Relaxed structures: Na2TlAs

In Na2TlAs, one Na atom in 24 (next to 4 As, 5 Na and 3 Tl) was replaced by Li or Pb. All runs used one cell of 48 atoms, in which the atoms and the lattice relaxed.

Na2TlAs (P21/m), relaxed in r2SCAN+rVV10:
{"group": "P2_1/m", "cell": {"a": 6.3, "b": 4.497, "c": 7.768, "beta": 113.35}, "sites": [["As", "2e", 0.3638, 0.75, 0.1963], ["Na", "2e", 0.1447, 0.25, 0.9326], ["Na", "2e", 0.2587, 0.25, 0.4165], ["Tl", "2e", 0.3183, 0.75, 0.7494]]}

Li substituting for Na (next to 4 As, 5 Na and 3 Tl) in Na2TlAs (P21/m), 1 in 24, relaxed in r2SCAN:
48
Lattice="6.3597 -8.9753 -0.0581 9.6582 0.0028 7.1297 -9.4262 -0.0008 7.3004" pbc="T T T"
As 4.634 -7.855 1.365
Tl 2.855 -5.551 1.724
Tl 2.863 -1.116 1.696
Na 6.031 -5.634 2.901
Na -0.333 -1.111 3.014
Na 9.978 -7.86 4.112
Na 3.583 -3.322 4.133
Na 3.544 -7.883 4.187
Na -2.772 -3.339 4.311
Tl 6.79 -3.409 5.32
Tl 6.759 -7.864 5.357
Tl 0.423 -3.299 5.425
Tl 0.511 -8.037 5.485
As 4.921 -5.601 5.686
As 11.367 -5.589 5.696
As 4.991 -1.13 5.747
As -1.327 -5.636 5.842
As -1.508 -1.098 5.858
Na 2.095 -5.626 6.65
Na 8.437 -1.149 6.648
Na -4.181 -5.581 6.745
Na 8.541 -5.614 6.668
Na 2.188 -1.096 6.728
Li -3.944 -1.116 7.086
Na 10.82 -7.844 7.586
Na 4.388 -3.401 7.61
Na 10.736 -3.348 7.577
Na -2.016 -7.891 7.674
Na 4.451 -7.787 7.651
Na -1.865 -3.379 7.729
As 1.679 -7.92 8.567
As 7.99 -7.832 8.561
As 1.578 -3.376 8.58
As 7.977 -3.375 8.61
As -4.667 -3.291 8.614
Tl -0.224 -5.691 8.965
Tl 6.159 -5.586 9.001
Tl 6.097 -1.157 8.961
Tl -0.225 -1.091 9.041
Na 2.991 -5.569 10.178
Na 9.383 -5.623 10.176
Na 2.965 -1.144 10.17
Na -3.325 -1.106 10.267
Na 6.929 -7.836 11.385
Na 0.543 -3.408 11.411
Tl 3.766 -7.826 12.591
Tl 3.811 -3.223 12.669
As 1.812 -1.137 12.969

Li substituting for Na (next to 4 As, 5 Na and 3 Tl) in Na2TlAs (P21/m), 1 in 24, relaxed in PBEsol:
48
Lattice="6.3367 -9.0058 -0.1216 9.549 0.002 6.9179 -9.465 -0.0007 7.2804" pbc="T T T"
As 4.604 -7.874 1.28
Tl 2.856 -1.128 1.616
Tl 2.864 -5.558 1.652
Na 6.025 -5.66 2.829
Na -0.338 -1.114 2.987
Na 9.867 -7.894 3.933
Na 3.499 -3.329 4.025
Na 3.446 -7.912 4.063
Na -2.853 -3.354 4.236
Tl 6.643 -7.909 5.242
Tl 6.69 -3.421 5.208
Tl 0.433 -8.063 5.426
Tl 0.329 -3.301 5.357
As 11.279 -5.596 5.505
As 4.846 -5.625 5.577
As 4.925 -1.13 5.628
As -1.371 -5.662 5.772
As -1.594 -1.107 5.794
Na 8.459 -5.642 6.428
Na 8.355 -1.145 6.428
Na 2.027 -5.64 6.493
Na 2.138 -1.103 6.568
Na -4.213 -5.598 6.655
Li -4.041 -1.13 6.973
Na 10.703 -7.857 7.388
Na 10.602 -3.359 7.377
Na 4.32 -7.831 7.512
Na 4.285 -3.412 7.479
Na -2.09 -7.916 7.605
Na -1.952 -3.392 7.654
As 7.881 -7.861 8.313
As 1.577 -7.95 8.412
As 1.484 -3.386 8.408
As 7.851 -3.391 8.359
As -4.73 -3.303 8.526
Tl 6.066 -5.62 8.742
Tl 6.01 -1.156 8.724
Tl -0.281 -5.706 8.811
Tl -0.283 -1.093 8.861
Na 9.277 -5.642 9.928
Na 2.919 -5.58 10.006
Na 2.894 -1.147 9.997
Na -3.375 -1.112 10.155
Na 6.756 -7.859 11.106
Na 0.393 -3.416 11.204
Tl 3.601 -7.849 12.375
Tl 3.646 -3.232 12.465
As 1.67 -1.14 12.757

Li substituting for Na (next to 4 As, 5 Na and 3 Tl) in Na2TlAs (P21/m), 1 in 24, relaxed in r2SCAN+rVV10:
48
Lattice="6.2896 -8.9695 -0.1021 9.5005 0.0026 6.9599 -9.3727 -0.0006 7.2626" pbc="T T T"
As 4.578 -7.848 1.304
Tl 2.816 -5.548 1.699
Tl 2.82 -1.114 1.668
Na 5.979 -5.631 2.827
Na -0.319 -1.108 2.978
Na 9.807 -7.854 3.978
Na 3.482 -3.321 4.046
Na 3.449 -7.876 4.092
Na -2.801 -3.339 4.254
Tl 6.645 -7.86 5.224
Tl 6.674 -3.407 5.186
Tl 0.374 -3.3 5.327
Tl 0.462 -8.031 5.392
As 11.202 -5.582 5.544
As 4.822 -5.599 5.582
As 4.89 -1.129 5.639
As -1.362 -5.633 5.771
As -1.54 -1.099 5.786
Na 2.013 -5.623 6.526
Na 8.391 -5.611 6.495
Na 8.286 -1.148 6.481
Na 2.104 -1.098 6.601
Na -4.198 -5.574 6.663
Li -3.966 -1.117 6.991
Na 10.659 -7.838 7.416
Na 10.577 -3.345 7.41
Na 4.359 -7.789 7.527
Na 4.298 -3.398 7.487
Na -2.038 -7.883 7.592
Na -1.887 -3.376 7.646
As 1.604 -7.914 8.431
As 7.846 -7.829 8.371
As 1.504 -3.374 8.438
As 7.834 -3.374 8.418
As -4.672 -3.289 8.526
Tl 6.031 -5.584 8.837
Tl 5.97 -1.156 8.803
Tl -0.28 -5.685 8.855
Tl -0.281 -1.093 8.927
Na 2.918 -5.561 10.023
Na 9.239 -5.625 9.97
Na 2.891 -1.142 10.011
Na -3.333 -1.106 10.154
Na 6.741 -7.828 11.163
Na 0.428 -3.408 11.236
Tl 3.633 -7.823 12.371
Tl 3.677 -3.215 12.452
As 1.69 -1.135 12.775

Pb substituting for Na (next to 4 As, 5 Na and 3 Tl) in Na2TlAs (P21/m), 1 in 24, relaxed in r2SCAN:
48
Lattice="6.3666 -8.9077 0.0833 9.8464 0.0145 7.5101 -9.3056 -0.0225 7.276" pbc="T T T"
As 4.662 -7.839 1.489
Tl 2.856 -5.583 1.904
Tl 2.907 -1.044 2.198
Na 6.058 -5.639 3.058
Na -0.271 -1.06 3.088
Na 3.718 -7.842 4.365
Na 3.7 -3.358 4.412
Na -2.573 -3.311 4.443
Na 10.148 -7.722 4.615
Tl 0.455 -7.948 5.026
Tl 6.903 -3.434 5.558
Tl 0.641 -3.349 5.628
Tl 6.993 -7.657 5.678
As 5.008 -5.585 5.905
As -1.171 -5.628 6.029
As 5.137 -1.143 6.016
As -1.195 -1.045 5.998
As 11.58 -5.53 6.122
Pb -4.063 -0.939 6.841
Na 2.134 -5.804 6.861
Na -4.098 -5.545 6.872
Na 2.262 -1.049 6.926
Na 8.62 -1.2 6.976
Na 8.803 -5.474 7.142
Na -1.788 -7.97 7.719
Na 4.466 -3.418 7.828
Na -1.739 -3.307 7.898
Na 4.737 -7.679 8.028
Na 11.142 -3.215 8.001
Na 11.01 -7.82 8.06
As 1.676 -3.403 8.779
As -4.579 -3.247 8.814
As 1.881 -7.872 9.034
As 8.134 -7.739 8.98
As 8.288 -3.308 9.086
Tl -0.14 -5.683 9.176
Tl 6.298 -1.205 9.319
Tl -0.065 -1.099 9.323
Tl 6.372 -5.417 9.417
Na 3.108 -1.219 10.284
Na 3.185 -5.531 10.462
Na -3.115 -1.146 10.481
Na 9.607 -5.507 10.591
Na 0.746 -3.45 11.702
Na 7.116 -7.754 11.814
Tl 4.052 -3.286 12.799
Tl 4.066 -7.807 12.993
As 2.105 -1.164 13.125

Pb substituting for Na (next to 4 As, 5 Na and 3 Tl) in Na2TlAs (P21/m), 1 in 24, relaxed in PBEsol:
48
Lattice="6.4363 -9.1067 -0.1155 9.699 -0.006 6.8748 -9.5886 0.0094 7.214" pbc="T T T"
As 4.677 -7.972 1.252
Tl 2.887 -5.684 1.608
Tl 2.852 -1.098 1.701
Na 6.1 -5.734 2.813
Na -0.318 -1.11 2.959
Na 10.04 -7.963 3.949
Na 3.602 -7.972 4.035
Na 3.577 -3.419 4.03
Na -2.809 -3.385 4.198
Tl 0.286 -7.997 5.188
Tl 6.79 -3.459 5.211
Tl 6.859 -7.898 5.262
Tl 0.416 -3.443 5.388
As 11.449 -5.701 5.538
As 4.966 -5.695 5.588
As 4.984 -1.161 5.613
As -1.455 -5.683 5.796
As -1.355 -1.115 5.777
Na 8.646 -5.656 6.439
Na 8.532 -1.178 6.366
Na 2.149 -5.779 6.458
Pb -4.186 -1.127 6.533
Na 2.143 -1.122 6.492
Na -4.322 -5.617 6.578
Na 10.814 -8.009 7.384
Na 4.335 -3.436 7.45
Na 10.84 -3.383 7.357
Na -2.124 -7.991 7.544
Na 4.503 -7.928 7.545
Na -1.975 -3.403 7.679
As 1.642 -8.064 8.342
As 7.992 -7.936 8.284
As 1.536 -3.45 8.349
As 8.024 -3.402 8.299
As -4.846 -3.293 8.453
Tl 6.14 -1.179 8.65
Tl -0.26 -5.768 8.696
Tl 6.186 -5.624 8.669
Tl -0.229 -1.133 8.821
Na 2.97 -5.703 9.929
Na 9.392 -5.641 9.852
Na 2.944 -1.152 9.881
Na -3.422 -1.136 10.091
Na 6.788 -7.932 11.032
Na 0.374 -3.474 11.127
Tl 3.581 -3.367 12.164
Tl 3.663 -7.97 12.333
As 1.746 -1.137 12.66

Pb substituting for Na (next to 4 As, 5 Na and 3 Tl) in Na2TlAs (P21/m), 1 in 24, relaxed in r2SCAN+rVV10:
48
Lattice="6.3012 -8.9326 0.0067 9.6573 0.0136 7.2379 -9.2978 -0.0231 7.2362" pbc="T T T"
As 4.612 -7.855 1.382
Tl 2.81 -5.591 1.822
Tl 2.866 -1.054 2.116
Na 5.997 -5.652 2.953
Na -0.275 -1.064 3.041
Na 3.609 -7.858 4.21
Na 3.582 -3.391 4.264
Na 9.948 -7.733 4.388
Na -2.637 -3.31 4.351
Tl 0.358 -7.951 4.863
Tl 6.764 -3.441 5.388
Tl 6.852 -7.688 5.491
Tl 0.563 -3.364 5.496
As 4.885 -5.607 5.768
As 4.994 -1.149 5.85
As -1.243 -5.642 5.923
As 11.384 -5.547 5.889
As -1.251 -1.05 5.896
Na 2.023 -5.834 6.677
Na 8.457 -1.189 6.703
Na 2.148 -1.059 6.738
Pb -4.112 -0.923 6.711
Na -4.139 -5.56 6.76
Na 8.623 -5.503 6.868
Na -1.842 -7.989 7.602
Na 4.334 -3.423 7.641
Na 10.929 -3.217 7.72
Na 10.802 -7.841 7.794
Na 4.594 -7.723 7.838
Na -1.814 -3.314 7.769
As 1.564 -3.42 8.565
As 7.963 -7.768 8.697
As -4.632 -3.259 8.667
As 1.759 -7.898 8.829
As 8.092 -3.315 8.756
Tl -0.241 -5.699 8.992
Tl 6.135 -1.197 9.042
Tl 6.2 -5.442 9.129
Tl -0.157 -1.112 9.15
Na 2.999 -1.252 10.043
Na 3.06 -5.556 10.233
Na 9.413 -5.486 10.26
Na -3.177 -1.158 10.325
Na 0.572 -3.471 11.443
Na 6.854 -7.764 11.471
Tl 3.854 -3.299 12.507
Tl 3.854 -7.832 12.683
As 1.926 -1.159 12.837
